Ca3Ti2SnO9 (P4/mmm)

This crystal was built from Pb3Ti2SnO9 (P4/mmm; itself made from PbTiO3 by substitution) by replacing Pb by Ca.

Structure relaxed by PBEsol in the program Quantum ESPRESSO. Also run on that structure: the hybrid PBE0 (VASP). Relaxed separately: the machine-learned potential MACE-MPA-0.

Computing times, on virtual CPUs of a shared server
Method | k-points | One run
PBEsol (Quantum ESPRESSO) | 6×6×2 | 2.3 min on 6 CPUs
PBE0 (VASP) | 3×3×1 | not given
MACE-MPA-0 | n/a | under 1 s on 1 CPU
One run is the wall time to compute the 15-atom cell from scratch, at fixed geometry with those k-points, plus any analysis of its bands, orbitals and charges, which differs between methods.

A machine-learned potential finds that this structure, once disturbed, distorts and gains at least 48 meV per atom. The PBE0 k-mesh misses a band edge, which was reached by a step of 0.35 eV along the PBEsol bands.

Property | Method and value
Band gap (eV) | PBEsol gives 1.79, PBE0 gives 4.08
Formation energy (eV/atom) | PBEsol gives −2.846, MACE-MPA-0 gives −2.887
Volume per atom (Å³) | PBEsol gives 11.92, MACE-MPA-0 gives 12.34

In PBEsol the gap is indirect; the valence edge is mainly O p; the conduction edge is mainly Ti d. mBJ in the program VASP has no result, as it failed a test of convergence.

At 0 K, MACE-MPA-0 finds it unstable, with imaginary vibration at the zone centre (down to 151i cm⁻¹).

data_Ca3Ti2SnO9
_symmetry_space_group_name_H-M 'P4/mmm'
_symmetry_Int_Tables_number 123
_cell_length_a 3.91
_cell_length_b 3.91
_cell_length_c 11.69
_cell_angle_alpha 90
_cell_angle_beta 90
_cell_angle_gamma 90
loop_
_atom_site_label
_atom_site_fract_x
_atom_site_fract_y
_atom_site_fract_z
O1 0 0.5 0
O2 0.5 0.5 0.1749
O3 0 0.5 0.3378
O4 0.5 0.5 0.5
Ti1 0.5 0.5 0.3368
Sn1 0.5 0.5 0
Ca1 0 0 0.1792
Ca2 0 0 0.5

Ti has 6 O at 1.89 to 1.96 Å; Sn has 6 O at 1.96 to 2.04 Å.